La2Cu3Ga6 (P-62m)

The starting structure is a calculated one from the Alexandria database (agm003349694).

How was it computed?
The DFT code relaxed the cell in r2SCAN, with the DFT code's soft PAW datasets, plane waves to 500 eV, Gaussian smearing of 0.1 eV. That geometry also served for the hybrid HISS. A copy was also relaxed with PBEsol and the machine-learned potential PET-OMat-S.

Computing times, on virtual CPUs of a shared AMD EPYC server
Method | k-points | One run
r2SCAN | 5×5×8 | 84 s on 1 CPU
PBEsol | 5×5×8 | 59 s on 1 CPU
r2SCAN+SOC | 5×5×8 | 87 s on 2 CPUs
HSE06 | 5×5×8 | 70 s on 8 CPUs
HISS | 5×5×8 | 68 s on 8 CPUs
PET-OMat-S | n/a | under 1 s on 1 CPU
One run is the wall time to compute the 11-atom cell from scratch, at fixed geometry with those k-points, plus any analysis of its bands, orbitals and charges, which differs between methods.

HISS tends to make a metal's bands too wide and its moments too large, so a GGA is often nearer to measurement. HISS is a doubly range-separated hybrid on PBE, with exact exchange only at middle range. The density of states is a broadened average over interpolated bands, and can be 20% or more from the value at the Fermi level itself.

Where are the atoms?
The crystal is hexagonal, P-62m (No. 189), with a = 7.625 Å, c = 4.143 Å. Its sites are Cu 3g (0, 0.6412, 1/2); Ga 3f (0, 0.8064, 0), 3g (0, 0.3110, 1/2); La 2c (1/3, 2/3, 0).

What does the calculation predict?
Property | Method and value
Formation energy (eV/atom) | r2SCAN gives −0.461, PBEsol gives −0.434, PET-OMat-S gives −0.421
Volume per atom (Å³) | r2SCAN gives 18.96, PBEsol gives 18.49, PET-OMat-S gives 19.34
Bulk modulus (GPa) | PBEsol gives 87, PET-OMat-S gives 72
Density of states within 0.4 eV of E_F (states/eV per atom) | r2SCAN gives 0.48, PBEsol gives 0.52, HISS gives 0.42
Highest phonon at Γ (cm⁻¹) | PBEsol gives 234, PET-OMat-S gives 226

It has no band gap in r2SCAN. It has none in HSE06 or HISS either.

What is known of its stability?
At 0 K, PBEsol finds no imaginary vibration at the zone centre.